Computed properties of RbLaZr2O6 (Pmm2)

RbLaZr2O6 was built from KLaZr2O6 (Pmm2; itself made from BaTiO3 by substitution) by replacing K by Rb.

How was it computed?
We optimised the atoms and lattice with plane-wave PBEsol in VASP, keeping the symmetry. We then ran the hybrid HSE06@PBE (GPAW) on the result. For comparison we relaxed it with the machine-learned potential MACE-MPA-0.

Computing times, on virtual CPUs of a shared server
Method | k-points | One run
PBEsol (VASP) | 7×3×6 | not given
HSE06@PBE (GPAW) | 4×2×4 | 7.3 min on 4 CPUs
MACE-MPA-0 | n/a | under 1 s on 1 CPU
One run is the wall time to compute the 10-atom cell from scratch, at fixed geometry with those k-points, plus any analysis of its bands, orbitals and charges, which differs between methods.

A machine-learned potential finds that this structure, once disturbed, distorts and gains at least 17 meV per atom.

Where are the atoms?
The crystal is orthorhombic (Pmm2). Its primitive cell in extended XYZ format, in Å:
10
Lattice="4.1113 0 0 0 8.3042 0 0 0 4.1567" pbc="T T T"
O 2.056 5.938 3.923
O 0 0 3.88
O 0 5.959 1.8
O 2.056 2.367 3.923
O 0 4.152 4.052
O 0 2.346 1.8
Rb 2.056 0 1.761
Zr 0 6.241 3.816
Zr 0 2.063 3.816
La 2.056 4.152 1.489

La has 8 O at 2.48 to 2.75 Å.

What does the calculation predict?
Property | Method and value
Band gap (eV) | PBEsol gives 3.15, HSE06@PBE gives 5.20
Formation energy (eV/atom) | PBEsol gives −3.294, MACE-MPA-0 gives −3.288
Volume per atom (Å³) | PBEsol gives 14.19, MACE-MPA-0 gives 14.94
Bulk modulus (GPa) | MACE-MPA-0 gives 126

In PBEsol the gap is indirect; the valence edge is mainly O p; the conduction edge is mainly Zr d. mBJ in the program VASP has no result, as it failed a test of convergence.

What is known of its stability?
At 0 K, MACE-MPA-0 finds it unstable, with imaginary vibration in a supercell of 40 atoms (down to 110i cm⁻¹).